Relaxed structures: MoB2

In MoB2, a fraction x of the Mo atoms was replaced by W. Every composition used one cell of 9 atoms with 3 of these sites, and the atoms and the lattice relaxed.

MoB2 (P6/mmm), relaxed in vdW-DF3-opt1 (Quantum ESPRESSO):
{"group": "P6/mmm", "cell": {"a": 3.008, "c": 3.33}, "sites": [["B", "2d", "1/3", "2/3", 0.5], ["Mo", "1a", 0, 0, 0]]}

MoB2 (P6/mmm), relaxed in r2SCAN+D3(BJ)-ATM+SOC (our DFT code):
{"group": "P6/mmm", "cell": {"a": 3.008, "c": 3.322}, "sites": [["B", "2d", "1/3", "2/3", 0.5], ["Mo", "1a", 0, 0, 0]]}

Mo2WB6 (R-3m), relaxed in r2SCAN (our DFT code):
{"group": "R-3m", "cell": {"a": 5.27, "c": 9.853}, "sites": [["B", "18g", 0, 0.3374, 0.5], ["Mo", "6c", 0, 0, 0.3492], ["W", "3a", 0, 0, 0]]}

Mo2WB6 (R-3m), relaxed in PBEsol (our DFT code):
{"group": "R-3m", "cell": {"a": 5.258, "c": 9.777}, "sites": [["B", "18g", 0, 0.3369, 0.5], ["Mo", "6c", 0, 0, 0.3468], ["W", "3a", 0, 0, 0]]}

Mo2WB6 (R-3m), relaxed in optB86b-vdW (VASP):
{"group": "R-3m", "cell": {"a": 5.268, "c": 9.92}, "sites": [["B", "18g", 0, 0.337, 0.5], ["Mo", "6c", 0, 0, 0.347], ["W", "3a", 0, 0, 0]]}

Mo2WB6 (R-3m), relaxed in vdW-DF3-opt1 (Quantum ESPRESSO):
{"group": "R-3m", "cell": {"a": 5.25, "c": 9.889}, "sites": [["B", "18g", 0, 0.3369, 0.5], ["Mo", "6c", 0, 0, 0.3468], ["W", "3a", 0, 0, 0]]}

Mo2WB6 (R-3m), relaxed in r2SCAN+D3(BJ)-ATM+SOC (our DFT code):
{"group": "R-3m", "cell": {"a": 5.262, "c": 9.818}, "sites": [["B", "18g", 0, 0.3374, 0.5], ["Mo", "6c", 0, 0, 0.349], ["W", "3a", 0, 0, 0]]}

Mo2WB6 (R-3m), relaxed in HSE06 (our DFT code):
{"group": "R-3m", "cell": {"a": 5.267, "c": 9.745}, "sites": [["B", "18g", 0, 0.3373, 0.5], ["Mo", "6c", 0, 0, 0.3499], ["W", "3a", 0, 0, 0]]}

MoW2B6 (R-3m), unstable to distortion according to a learned potential, relaxed in r2SCAN (our DFT code):
{"group": "R-3m", "cell": {"a": 5.238, "c": 9.943}, "sites": [["B", "18g", 0, 0.3305, 0.5], ["Mo", "3a", 0, 0, 0], ["W", "6c", 0, 0, 0.324]]}

MoW2B6 (R-3m), unstable to distortion according to a learned potential, relaxed in PBEsol (our DFT code):
{"group": "R-3m", "cell": {"a": 5.23, "c": 9.876}, "sites": [["B", "18g", 0, 0.3312, 0.5], ["Mo", "3a", 0, 0, 0], ["W", "6c", 0, 0, 0.3262]]}

MoW2B6 (R-3m), unstable to distortion according to a learned potential, relaxed in HSE06 (our DFT code):
{"group": "R-3m", "cell": {"a": 5.231, "c": 9.874}, "sites": [["B", "18g", 0, 0.3304, 0.5], ["Mo", "3a", 0, 0, 0], ["W", "6c", 0, 0, 0.3234]]}

WB2 (P6/mmm), relaxed in optB86b-vdW (VASP):
{"group": "P6/mmm", "cell": {"a": 3.009, "c": 3.381}, "sites": [["B", "2d", "1/3", "2/3", 0.5], ["W", "1a", 0, 0, 0]]}

WB2 (P6/mmm), relaxed in r2SCAN+D3(BJ)-ATM+SOC (our DFT code):
{"group": "P6/mmm", "cell": {"a": 2.995, "c": 3.356}, "sites": [["B", "2d", "1/3", "2/3", 0.5], ["W", "1a", 0, 0, 0]]}
